ScFeSi3 (Cmmm)

The starting structure is that of ErNiSi3 (Cmmm), with Ni replaced by Fe, and Er replaced by Sc.

VASP relaxed the atoms and the lattice in PBE, with PBE PAW potentials (Si, Sc_sv, Fe_pv), a 520 eV cutoff, Gaussian smearing of 0.1 eV and 7×7×7 k-points along the computed cell's own vectors. The spins are collinear and spin–orbit coupling is left out, so no moment has an orbital part. An atom's moment is the part within a sphere round it, so the atoms' moments needn't add up to the cell's.

Computing times, on virtual CPUs of a shared Intel Xeon server
Method | k-points | Work | Runs | Total CPU time
PBE (VASP) | 7×7×7 | 1 cell of 10 atoms, relaxed | 8 | 2.3 h
A total includes any relaxation, mostly from another method's geometry, and further runs for band edges, spin states, other properties or references, whose cells and meshes can differ.

The PBE formation energy is against the pure elements, each relaxed by the same method, and has no fitted corrections. In a test on known compounds, such values lay typically 0.05 eV per atom from measured enthalpies, and over 0.18 in one case of ten. It doesn't show whether the crystal is stable against other compounds.

Property | Method and value
Net spin moment of the 10-atom cell | PBE gives 0.00 μB
Formation energy | PBE gives −0.493 eV/atom
Volume | PBE gives 15.52 Å³ per atom

In PBE the state given has no atom with a moment of 0.1 μB or more, and no gap or one of under 0.1 eV. Its spins started with sizes of 3 μB on Fe. The crystal was first relaxed from a start with parallel spins, and two other patterns of signs were then tried at that geometry. Both ended with much the same moments as the first. An order that wasn't tried may lie lower. The relaxation kept the symmetry of the atoms and their starting spins. Any distortions of under 0.02 Å were then averaged out.

The crystal is orthorhombic (Cmmm). Its 10-atom cell in JSON:
{"lattice_angstrom": [[3.8617, 0.0, 0.0], [0.0, 0.0, 3.8549], [1.9309, -10.4281, 0.0]], "species": ["Si", "Si", "Si", "Si", "Si", "Si", "Sc", "Sc", "Fe", "Fe"], "fractional": [[0.5577, 0.0, 0.8846], [0.4423, 0.0, 0.1154], [0.7842, 0.0, 0.4317], [0.2158, 0.0, 0.5683], [0.0573, 0.5, 0.8854], [0.9427, 0.5, 0.1146], [0.6708, 0.5, 0.6584], [0.3292, 0.5, 0.3416], [0.8897, 0.0, 0.2205], [0.1103, 0.0, 0.7795]]}

Spin moments in μB, in the same order of atoms:
PBE: 0.00 0.00 0.00 0.00 0.00 0.00 0.00 0.00 0.00 0.00